Relaxed structures: SO3

In SO3, one S atom in 8 was replaced by B, Ni or Cu. All runs used one cell of 32 atoms, in which the atoms and the lattice relaxed.

SO3 (P21/c), relaxed in r2SCAN+rVV10:
{"group": "P2_1/c", "cell": {"a": 6.056, "b": 4.031, "c": 8.864, "beta": 110.0}, "sites": [["O", "4e", 0.0028, 0.2241, 0.6646], ["O", "4e", 0.2875, 0.1985, 0.4401], ["O", "4e", 0.2978, 0.6448, 0.7058], ["S", "4e", 0.181, 0.0264, 0.295]]}

B substituting for S in SO3 (P21/c), 1 in 8, spin-polarized, relaxed in r2SCAN+rVV10:
32
Lattice="-6.0192 4.0363 -0.0071 -6.023 -4.0416 -0.0491 2.9926 0.0451 8.2634" pbc="T T T"
O -7.923 1.179 0.464
O -1.935 1.252 0.498
O -6.483 -1.117 1.346
O -6.493 2.902 1.323
O -4.832 -3.494 1.604
S -7.722 -2.121 1.666
O -4.828 0.577 1.736
S -7.735 1.89 1.664
O -8.688 -1.439 2.431
O -2.694 -1.44 2.395
S 0.217 -0.133 2.411
S -5.823 -0.115 2.453
O -7.058 0.898 2.77
O -1.008 0.884 2.769
O -5.587 3.213 3.612
O -5.642 -0.821 3.659
O -3.499 -3.122 4.596
O -3.411 0.787 4.584
O -8.098 -0.809 5.448
O -1.94 -0.885 5.483
S -9.279 0.162 5.761
S -3.182 0.16 5.829
O -6.345 1.422 5.859
O -0.343 1.666 5.864
B -1.596 2.206 6.39
S -1.313 -1.896 6.574
O -4.158 -0.548 6.565
O -4.264 3.55 6.555
O -2.472 1.142 6.818
O -2.562 -2.879 6.89
O -6.99 -1.228 7.511
O -1.106 -1.206 7.787

B substituting for S in SO3 (P21/c), 1 in 8, spin-polarized, relaxed in rVV10:
32
Lattice="-6.0282 4.1198 0.0109 -6.0434 -4.1425 -0.0428 2.9829 0.062 8.3449" pbc="T T T"
O -7.977 1.176 0.486
O -2.003 1.289 0.494
O -6.514 -1.174 1.348
O -6.521 2.938 1.33
O -4.851 -3.606 1.606
S -7.79 -2.186 1.691
O -4.82 0.537 1.746
S -7.781 1.897 1.701
O -2.742 -1.52 2.44
S 0.212 -0.153 2.427
O -8.756 -1.493 2.481
S -5.824 -0.155 2.487
O -7.078 0.884 2.836
O -1.047 0.883 2.805
O -5.628 -0.874 3.707
O -5.594 3.272 3.664
O -3.533 -3.24 4.646
O -3.446 0.868 4.64
O -1.973 -0.877 5.509
O -8.087 -0.811 5.558
S -9.307 0.161 5.873
S -3.214 0.224 5.897
O -6.35 1.5 5.907
O -0.323 1.71 5.922
B -1.535 2.261 6.497
S -1.316 -1.895 6.626
O -4.212 -0.477 6.649
O -4.278 3.645 6.686
O -2.46 1.187 6.912
O -2.593 -2.905 6.979
O -6.976 -1.24 7.603
O -1.101 -1.196 7.854

Ni substituting for S in SO3 (P21/c), 1 in 8, spin-polarized, relaxed in r2SCAN+rVV10:
32
Lattice="-6.0657 4.1284 0.0283 -6.0244 -4.0683 -0.0805 3.0022 0.097 8.2677" pbc="T T T"
O -7.941 1.303 0.449
O -1.956 1.343 0.489
O -6.523 -1.053 1.326
O -6.547 3.039 1.349
O -4.861 -3.454 1.603
S -7.753 -2.073 1.637
O -4.871 0.644 1.71
S -7.771 1.995 1.663
O -2.698 -1.457 2.367
O -8.726 -1.398 2.401
S 0.18 -0.081 2.416
S -5.867 -0.042 2.431
O -1.051 0.941 2.759
O -7.094 0.982 2.752
O -5.692 -0.748 3.638
O -5.69 3.35 3.651
O -3.589 -3.124 4.626
O -3.414 0.845 4.566
O -2.004 -0.883 5.44
O -8.108 -0.602 5.396
S -3.231 0.178 5.798
S -9.3 0.253 5.811
O -0.22 1.216 5.873
O -6.398 1.575 5.857
S -1.328 -1.851 6.539
O -4.264 -0.551 6.451
Ni -1.228 2.255 6.574
O -4.225 3.624 6.676
O -2.565 -2.837 6.882
O -2.595 1.052 6.875
O -1.112 -1.144 7.742
O -6.965 -0.783 7.7

Ni substituting for S in SO3 (P21/c), 1 in 8, spin-polarized, relaxed in rVV10:
32
Lattice="-6.0974 4.1965 0.006 -6.0749 -4.1627 -0.0858 3.0412 0.0875 8.3666" pbc="T T T"
O -8.01 1.291 0.429
O -1.982 1.343 0.493
O -6.563 -1.118 1.315
O -6.574 3.054 1.32
O -4.876 -3.579 1.594
S -7.822 -2.159 1.652
O -4.88 0.603 1.712
S -7.834 1.993 1.659
O -8.802 -1.479 2.436
O -2.739 -1.514 2.398
S -5.89 -0.086 2.449
S 0.208 -0.116 2.436
O -1.049 0.929 2.809
O -7.147 0.962 2.785
O -5.712 -0.795 3.677
O -5.682 3.376 3.666
O -3.454 0.863 4.615
O -3.619 -3.192 4.656
O -8.153 -0.629 5.42
O -2.001 -0.892 5.482
S -9.361 0.245 5.838
S -3.262 0.193 5.867
O -0.168 1.258 5.949
O -6.403 1.606 5.884
O -4.305 -0.55 6.533
S -1.313 -1.882 6.606
Ni -1.202 2.306 6.649
O -4.256 3.712 6.723
O -2.579 -2.892 6.965
O -2.612 1.078 6.961
O -1.094 -1.175 7.831
O -6.961 -0.815 7.782
